Relaxed structures: La4CoAg2

In La4CoAg2 at 6 GPa, every Co atom was replaced by Fe or Ru. Each began in the structure of La4CoAg2, and the atoms and the lattice relaxed at 6 GPa within its symmetry.

La4CoAg2 (C2/m), at 6 GPa, relaxed in r2SCAN:
{"group": "C2/m", "cell": {"a": 11.238, "b": 5.123, "c": 6.287, "beta": 110.09}, "sites": [["Ag", "4i", 0.2224, 0, 0.3242], ["Co", "2a", 0, 0, 0], ["La", "4i", 0.0367, 0.5, 0.2453], ["La", "4i", 0.1478, 0, 0.7811]]}

La4CoAg2 (C2/m), at 6 GPa, relaxed in r2SCAN+SOC:
{"group": "C2/m", "cell": {"a": 11.258, "b": 5.115, "c": 6.285, "beta": 110.18}, "sites": [["Ag", "4i", 0.2224, 0, 0.3241], ["Co", "2a", 0, 0, 0], ["La", "4i", 0.0368, 0.5, 0.2457], ["La", "4i", 0.1478, 0, 0.7809]]}

La4CoAg2 (C2/m), at 6 GPa, relaxed in HSEsol+SOC:
{"group": "C2/m", "cell": {"a": 11.179, "b": 5.041, "c": 6.246, "beta": 110.26}, "sites": [["Ag", "4i", 0.2218, 0, 0.3281], ["Co", "2a", 0, 0, 0], ["La", "4i", 0.0347, 0.5, 0.2437], ["La", "4i", 0.1484, 0, 0.7836]]}

La4FeAg2 (C2/m), at 6 GPa, relaxed in r2SCAN:
{"group": "C2/m", "cell": {"a": 10.987, "b": 5.139, "c": 6.309, "beta": 108.85}, "sites": [["Ag", "4i", 0.2217, 0, 0.3297], ["Fe", "2a", 0, 0, 0], ["La", "4i", 0.0307, 0.5, 0.2448], ["La", "4i", 0.1505, 0, 0.7882]]}

La4FeAg2 (C2/m), at 6 GPa, relaxed in PBEsol:
{"group": "C2/m", "cell": {"a": 10.88, "b": 5.02, "c": 6.239, "beta": 109.68}, "sites": [["Ag", "4i", 0.2211, 0, 0.3355], ["Fe", "2a", 0, 0, 0], ["La", "4i", 0.0262, 0.5, 0.2452], ["La", "4i", 0.1521, 0, 0.7872]]}

La4FeAg2 (C2/m), at 6 GPa, relaxed in r2SCAN+SOC:
{"group": "C2/m", "cell": {"a": 11.029, "b": 5.126, "c": 6.305, "beta": 108.77}, "sites": [["Ag", "4i", 0.2218, 0, 0.329], ["Fe", "2a", 0, 0, 0], ["La", "4i", 0.0327, 0.5, 0.2478], ["La", "4i", 0.151, 0, 0.7889]]}

La4FeAg2 (C2/m), at 6 GPa, relaxed in HSEsol+SOC:
{"group": "C2/m", "cell": {"a": 10.958, "b": 5.018, "c": 6.309, "beta": 109.56}, "sites": [["Ag", "4i", 0.2206, 0, 0.3337], ["Fe", "2a", 0, 0, 0], ["La", "4i", 0.0268, 0.5, 0.2416], ["La", "4i", 0.1524, 0, 0.7889]]}

La4FeAg2 (C2/m), at 6 GPa, relaxed in HSE06 (doubtful: it relaxed to a cell whose proportions differ from the given one's by over 8%):
{"group": "C2/m", "cell": {"a": 11.406, "b": 4.933, "c": 6.369, "beta": 107.38}, "sites": [["Ag", "4i", 0.2177, 0, 0.3349], ["Fe", "2a", 0, 0, 0], ["La", "4i", 0.0379, 0.5, 0.2687], ["La", "4i", 0.1597, 0, 0.8044]]}

La4RuAg2 (C2/m), at 6 GPa, relaxed in r2SCAN (doubtful: two programs disagree under PBEsol):
{"group": "C2/m", "cell": {"a": 11.067, "b": 4.823, "c": 6.681, "beta": 106.29}, "sites": [["Ag", "4i", 0.2157, 0, 0.369], ["La", "4i", 0.0221, 0.5, 0.2742], ["La", "4i", 0.1999, 0, 0.844], ["Ru", "2a", 0, 0, 0]]}

La4RuAg2 (C2/m), at 6 GPa, relaxed in PBEsol (doubtful: two programs disagree under PBEsol):
{"group": "C2/m", "cell": {"a": 10.708, "b": 4.738, "c": 6.671, "beta": 106.62}, "sites": [["Ag", "4i", 0.2123, 0, 0.3746], ["La", "4i", 0.0155, 0.5, 0.2728], ["La", "4i", 0.2064, 0, 0.8444], ["Ru", "2a", 0, 0, 0]]}

La4RuAg2 (C2/m), at 6 GPa, relaxed in r2SCAN+SOC:
{"group": "C2/m", "cell": {"a": 11.077, "b": 4.822, "c": 6.679, "beta": 106.36}, "sites": [["Ag", "4i", 0.2159, 0, 0.369], ["La", "4i", 0.0223, 0.5, 0.2742], ["La", "4i", 0.2002, 0, 0.8439], ["Ru", "2a", 0, 0, 0]]}

La4RuAg2 (C2/m), at 6 GPa, relaxed in HSEsol+SOC:
{"group": "C2/m", "cell": {"a": 11.051, "b": 4.75, "c": 6.627, "beta": 106.28}, "sites": [["Ag", "4i", 0.2156, 0, 0.3694], ["La", "4i", 0.0222, 0.5, 0.2733], ["La", "4i", 0.2035, 0, 0.848], ["Ru", "2a", 0, 0, 0]]}

La4RuAg2 (C2/m), at 6 GPa, relaxed in HSE06:
{"group": "C2/m", "cell": {"a": 11.281, "b": 4.827, "c": 6.661, "beta": 106.49}, "sites": [["Ag", "4i", 0.217, 0, 0.3655], ["La", "4i", 0.0253, 0.5, 0.2723], ["La", "4i", 0.1989, 0, 0.845], ["Ru", "2a", 0, 0, 0]]}
